Computed properties of Ca5Ir3S4O8 (Amm2)

This crystal was modelled from Ca5Ir3O12 (P-62m) by replacing 33.3% of the O by S in an ordered pattern. Relaxed with PBEsol (VASP) in place of PBEsol (our DFT code), this cell has proportions that differ by 8%, so its geometry is uncertain.

Our DFT code relaxed the cell in PBEsol, with our DFT code's soft PAW datasets, plane waves to 420 eV, Gaussian smearing of 0.1 eV. A copy was also relaxed with the machine-learned potential SevenNet-l3i5.

Computing times, on virtual CPUs of a shared AMD EPYC server
Method | k-points | One run
PBEsol (our DFT code) | 4×4×9 | 2.8 min on 2 CPUs
r2SCAN (our DFT code) | 4×4×9 | 2.8 min on 2 CPUs
SevenNet-l3i5 | n/a | under 1 s on 1 CPU
One run is the wall time to compute the 20-atom cell from scratch, at fixed geometry with those k-points, plus any analysis of its bands, orbitals and charges, which differs between methods.

The formation energy's elemental references include the S8 molecule. The density of states is a broadened average over interpolated bands, and can be 20% or more from the value at the Fermi level itself. The spins were started parallel, and another order may lie lower.

Property | Method and value
Formation energy (eV/atom) | PBEsol gives −1.582, SevenNet-l3i5 gives −1.476
Spin moment per atom (μB) | PBEsol gives 0.04
Volume per atom (Å³) | PBEsol gives 14.69, SevenNet-l3i5 gives 15.32
Density of states within 0.4 eV of E_F (states/eV per atom) | PBEsol gives 0.56

It has no band gap in PBEsol, and the states at the Fermi level are mainly Ir d, O p and S p. In VASP, PBEsol converged to another spin state. The hybrid HSE06 in our DFT code has no result, as its relaxation didn't settle in 14 steps.

At 0 K, PBEsol finds a vibration that is very soft or unstable. Its PBEsol energy of mixing from Ca5Ir3O12 and Ca5Ir3S12 in the P-62m structure is +152 meV/atom.

data_Ca5Ir3S4O8
_symmetry_space_group_name_H-M 'Amm2'
_symmetry_Int_Tables_number 38
_cell_length_a 3.286
_cell_length_b 17.819
_cell_length_c 10.038
_cell_angle_alpha 90
_cell_angle_beta 90
_cell_angle_gamma 90
loop_
_atom_site_label
_atom_site_fract_x
_atom_site_fract_y
_atom_site_fract_z
O1 0 0.2187 0.2423
O2 0 0 0.5571
S1 0 0.0855 0.0864
O3 0 0 0.792
S2 0.5 0.3715 0.166
O4 0.5 0.2764 0.4944
O5 0.5 0.0997 0.3414
Ca1 0 0.1706 0.4594
Ca2 0 0.3306 0.3651
Ca3 0 0 0.3333
Ir1 0.5 0.1577 0.165
Ir2 0.5 0 0.6776